Trigonal BeHg7SSe7 from first principles

BeHg7SSe7 was modelled from MgCd7SSe7 (P3m1; itself made from CdSe by substitution) by replacing Cd by Hg, then replacing Mg by Be.

Our DFT code relaxed the cell in r2SCAN, with our DFT code's soft PAW datasets, plane waves to 500 eV, Gaussian smearing of 0.02 eV. That geometry also served for the hybrid B3PW91 (VASP). A copy was also relaxed with PBEsol (our DFT code).

Computing times, on virtual CPUs of a shared Intel Xeon server
Method | k-points | One run
r2SCAN (our DFT code) | 7×7×1 | 1.9 min on 2 CPUs
PBEsol (our DFT code) | 7×7×1 | 1.7 min on 1 CPU
r2SCAN+SOC (our DFT code) | 7×7×1 | 2 min on 4 CPUs
B3PW91 (VASP) | 4×4×1 | not given
One run is the wall time to compute the 16-atom cell from scratch, at fixed geometry with those k-points, plus any analysis of its bands, orbitals and charges, which differs between methods.

A machine-learned potential finds that this structure, once disturbed, distorts and gains at least 14 meV per atom. Spin-orbit coupling is left out of the properties listed below, though the crystal holds Hg. The formation energy's elemental references include the S8 molecule. B3PW91 is Becke's global hybrid of three parameters, with PW91 correlation.

The crystal is trigonal (P3m1). Its primitive cell in POSCAR format:
BeHg7SSe7
1.0
2.1216 -3.6747 0
2.1216 3.6747 0
0 0 28.2764
Be S Se Hg
1 1 7 7
Direct
0 0 0.1299
0.6667 0.3333 0.3341
0 0 0.2079
0.6667 0.3333 0.1087
0 0 0.4581
0 0 0.7179
0.6667 0.3333 0.5879
0 0 0.9777
0.6667 0.3333 0.8478
0.6667 0.3333 0.2447
0 0 0.3641
0.6667 0.3333 0.4944
0 0 0.6244
0.6667 0.3333 0.7545
0 0 0.8845
0.6667 0.3333 0.0151

Property | r2SCAN | B3PW91 | PBEsol
Band gap (eV) | 0.00 | 0.37 | 0.00
Formation energy (eV/atom) | −0.274 | n/a | −0.221
Volume per atom (Å³) | 27.56 | n/a | 26.89
Highest TO phonon at Γ (cm⁻¹) | 515 | n/a | 504

It has no band gap in r2SCAN.

At 0 K, r2SCAN finds no imaginary vibration at the zone centre, though the machine-learned potential PET-MAD-S 1.6+D3(BJ) finds a vibration that is very soft or unstable.